Tetragonal VMoZn6 from first principles

The starting structure is that of VZn3 (Pm-3m), with half of the V replaced by Mo in one ordered arrangement.

We optimised the atoms and lattice with plane-wave PBEsol in Quantum ESPRESSO, keeping the symmetry. For comparison we relaxed it with the machine-learned potential PET-MAD-S 1.6.

Computing times, on virtual CPUs of a shared server
Method | k-points | One run
PBEsol (Quantum ESPRESSO) | 10×10×5 | 3 min on 8 CPUs
TPSS (VASP) | 10×10×5 | not given
PET-MAD-S 1.6 | n/a | under 1 s on 1 CPU
One run is the wall time to compute the 8-atom cell from scratch, at fixed geometry with those k-points, plus any analysis of its bands, orbitals and charges, which differs between methods.

The density of states is a broadened average over interpolated bands, and can be 20% or more from the value at the Fermi level itself.

The crystal is tetragonal (P4/mmm). Its primitive cell in JSON:
{"lattice_angstrom": [[0.0, 0.0, 3.7707], [-3.7707, 0.0, 0.0], [0.0, -7.5713, 0.0]], "species": ["V", "Zn", "Zn", "Zn", "Zn", "Zn", "Zn", "Mo"], "fractional": [[0.0, 0.0, 0.5], [0.5, 0.5, 0.0], [0.5, 0.0, 0.2547], [0.0, 0.5, 0.2547], [0.5, 0.5, 0.5], [0.5, 0.0, 0.7453], [0.0, 0.5, 0.7453], [0.0, 0.0, 0.0]]}

Method | Formation energy (eV/atom) | Volume per atom (Å³) | Bulk modulus (GPa) | Density of states at E_F (states/eV per atom)
PBEsol | −0.064 | 13.46 | n/a | 0.31
PET-MAD-S 1.6 | −0.101 | 13.70 | 134 | n/a

It has no band gap in PBEsol, and the states at the Fermi level are mainly V d and Mo d.

At 0 K, PET-MAD-S 1.6 finds no imaginary vibration in a supercell of 32 atoms.